Tetragonal Sn3CGe2 from first principles

This crystal was modelled from Si3CGe2 (P-4m2; itself made from SiGe by substitution) by replacing Si by Sn.

The geometry is from r2SCAN (VASP, 520 eV cutoff) under symmetry constraints. Single-point runs followed with the hybrid HSE06 (VASP). Values from PBEsol (VASP) follow a separate relaxation.

Computing times, on virtual CPUs of a shared AMD EPYC server
Method | k-points | One run
r2SCAN (VASP) | 7×7×2 | 3 min on 6 CPUs
PBEsol (VASP) | 7×7×2 | 3.4 min on 2 CPUs
r2SCAN-L (VASP) | 7×7×2 | 50 min on 2 CPUs
HSE06 (VASP) | 8×8×2 | 56 min on 16 CPUs
One run is the wall time to compute the 12-atom cell from scratch, at fixed geometry with those k-points, plus any analysis of its bands, orbitals and charges, which differs between methods. HSE06 (VASP) takes its exact exchange from every second k-point along each axis.

The formation energy's elemental references include diamond-cubic C. HSE06 tends to make a metal's bands too wide and its moments too large, so a GGA is often nearer to measurement. The density of states is a broadened average over interpolated bands, and can be 20% or more from the value at the Fermi level itself.

Property | r2SCAN | HSE06 | PBEsol
Formation energy (eV/atom) | 0.461 | n/a | 0.465
Volume per atom (Å³) | 24.07 | n/a | 23.84
Density of states within 0.4 eV of E_F (states/eV per atom) | 0.12 | 0.07 | 0.17

It has no band gap in r2SCAN, and the states at the Fermi level are mainly Ge p and Sn p. It has none in HSE06 either.

At 0 K, the machine-learned potential MACE-MPA-0 finds no imaginary vibration in a supercell of 48 atoms. In r2SCAN it is unstable against its elements.

The crystal is tetragonal (P-4m2). Its primitive cell in JSON:
{"lattice_angstrom": [[4.0689, 0.0, 0.0], [0.0, 4.0689, 0.0], [0.0, 0.0, 17.4442]], "species": ["C", "C", "Sn", "Sn", "Sn", "Sn", "Sn", "Sn", "Ge", "Ge", "Ge", "Ge"], "fractional": [[0.5, 0.5, 0.8424], [0.5, 0.5, 0.1576], [0.5, 0.0, 0.7771], [0.0, 0.5, 0.9085], [0.5, 0.0, 0.0915], [0.0, 0.5, 0.2229], [0.5, 0.0, 0.4073], [0.0, 0.5, 0.5927], [0.0, 0.0, 0.0], [0.0, 0.0, 0.3157], [0.5, 0.5, 0.5], [0.0, 0.0, 0.6843]]}